Relaxed structures: Sr4SSe3

In Sr4SSe3, a fraction x of the Se atoms was replaced by Te. Every composition used one cell of 16 atoms with 6 of these sites, and the atoms and the lattice relaxed.

Sr4SSe3 (Cmmm), relaxed in HSE06 (VASP):
{"group": "Cmmm", "cell": {"a": 8.789, "b": 12.429, "c": 4.393}, "sites": [["S", "2d", 0, 0, 0.5], ["Se", "2c", 0, 0.5, 0.5], ["Se", "4e", 0.25, 0.25, 0], ["Sr", "4g", 0.2445, 0, 0], ["Sr", "4j", 0, 0.2472, 0.5]]}

Sr8S2TeSe5 (Immm), relaxed in PBEsol (GPAW):
{"group": "Immm", "cell": {"a": 8.759, "b": 8.769, "c": 12.393}, "sites": [["S", "2a", 0, 0, 0], ["S", "2b", 0, 0.5, 0.5], ["Se", "2c", 0, 0, 0.5], ["Se", "8k", 0.25, 0.25, 0.25], ["Sr", "4i", 0, 0, 0.2472], ["Sr", "4j", 0, 0.5, 0.258], ["Sr", "8n", 0.2451, 0.2607, 0.5], ["Te", "2d", 0, 0.5, 0]]}

Sr8S2TeSe5 (Immm), relaxed in r2SCAN (VASP):
{"group": "Immm", "cell": {"a": 8.871, "b": 8.879, "c": 12.55}, "sites": [["S", "2a", 0, 0, 0], ["S", "2b", 0, 0.5, 0.5], ["Se", "2c", 0, 0, 0.5], ["Se", "8k", 0.25, 0.25, 0.25], ["Sr", "4i", 0, 0, 0.2473], ["Sr", "4j", 0, 0.5, 0.2579], ["Sr", "8n", 0.2451, 0.2605, 0.5], ["Te", "2d", 0, 0.5, 0]]}

Sr4STe2Se (Cmmm), relaxed in PBEsol (GPAW):
{"group": "Cmmm", "cell": {"a": 9.014, "b": 12.751, "c": 4.505}, "sites": [["S", "2d", 0, 0, 0.5], ["Se", "2c", 0, 0.5, 0.5], ["Sr", "4g", 0.2447, 0, 0], ["Sr", "4j", 0, 0.2462, 0.5], ["Te", "4e", 0.25, 0.25, 0]]}

Sr4STe2Se (Cmmm), relaxed in r2SCAN (VASP):
{"group": "Cmmm", "cell": {"a": 9.139, "b": 12.925, "c": 4.568}, "sites": [["S", "2d", 0, 0, 0.5], ["Se", "2c", 0, 0.5, 0.5], ["Sr", "4g", 0.2451, 0, 0], ["Sr", "4j", 0, 0.2463, 0.5], ["Te", "4e", 0.25, 0.25, 0]]}

Sr8S2Te5Se (Immm), relaxed in PBEsol (GPAW):
{"group": "Immm", "cell": {"a": 9.068, "b": 9.079, "c": 12.833}, "sites": [["S", "2a", 0, 0, 0], ["S", "2b", 0, 0.5, 0.5], ["Se", "2d", 0, 0.5, 0], ["Sr", "4i", 0, 0, 0.2408], ["Sr", "4j", 0, 0.5, 0.2536], ["Sr", "8n", 0.2451, 0.2396, 0], ["Te", "2c", 0, 0, 0.5], ["Te", "8k", 0.25, 0.25, 0.25]]}

Sr8S2Te5Se (Immm), relaxed in r2SCAN (VASP):
{"group": "Immm", "cell": {"a": 9.2, "b": 9.208, "c": 13.014}, "sites": [["S", "2a", 0, 0, 0], ["S", "2b", 0, 0.5, 0.5], ["Se", "2c", 0, 0, 0.5], ["Sr", "4i", 0, 0, 0.2464], ["Sr", "4j", 0, 0.5, 0.259], ["Sr", "8n", 0.2451, 0.2599, 0.5], ["Te", "2d", 0, 0.5, 0], ["Te", "8k", 0.25, 0.25, 0.25]]}

Sr4STe3 (Cmmm), relaxed in HSE06 (VASP):
{"group": "Cmmm", "cell": {"a": 9.264, "b": 13.076, "c": 4.617}, "sites": [["S", "2d", 0, 0, 0.5], ["Sr", "4g", 0.235, 0, 0], ["Sr", "4j", 0, 0.2412, 0.5], ["Te", "2c", 0, 0.5, 0.5], ["Te", "4e", 0.25, 0.25, 0]]}

Sr4STe3 (Cmmm), relaxed in PBEsol (GPAW):
{"group": "Cmmm", "cell": {"a": 9.149, "b": 12.913, "c": 4.558}, "sites": [["S", "2d", 0, 0, 0.5], ["Sr", "4g", 0.2345, 0, 0], ["Sr", "4j", 0, 0.241, 0.5], ["Te", "2c", 0, 0.5, 0.5], ["Te", "4e", 0.25, 0.25, 0]]}

Sr4STe3 (Cmmm), relaxed in r2SCAN (VASP):
{"group": "Cmmm", "cell": {"a": 9.28, "b": 13.101, "c": 4.627}, "sites": [["S", "2d", 0, 0, 0.5], ["Sr", "4g", 0.2349, 0, 0], ["Sr", "4j", 0, 0.2412, 0.5], ["Te", "2c", 0, 0.5, 0.5], ["Te", "4e", 0.25, 0.25, 0]]}
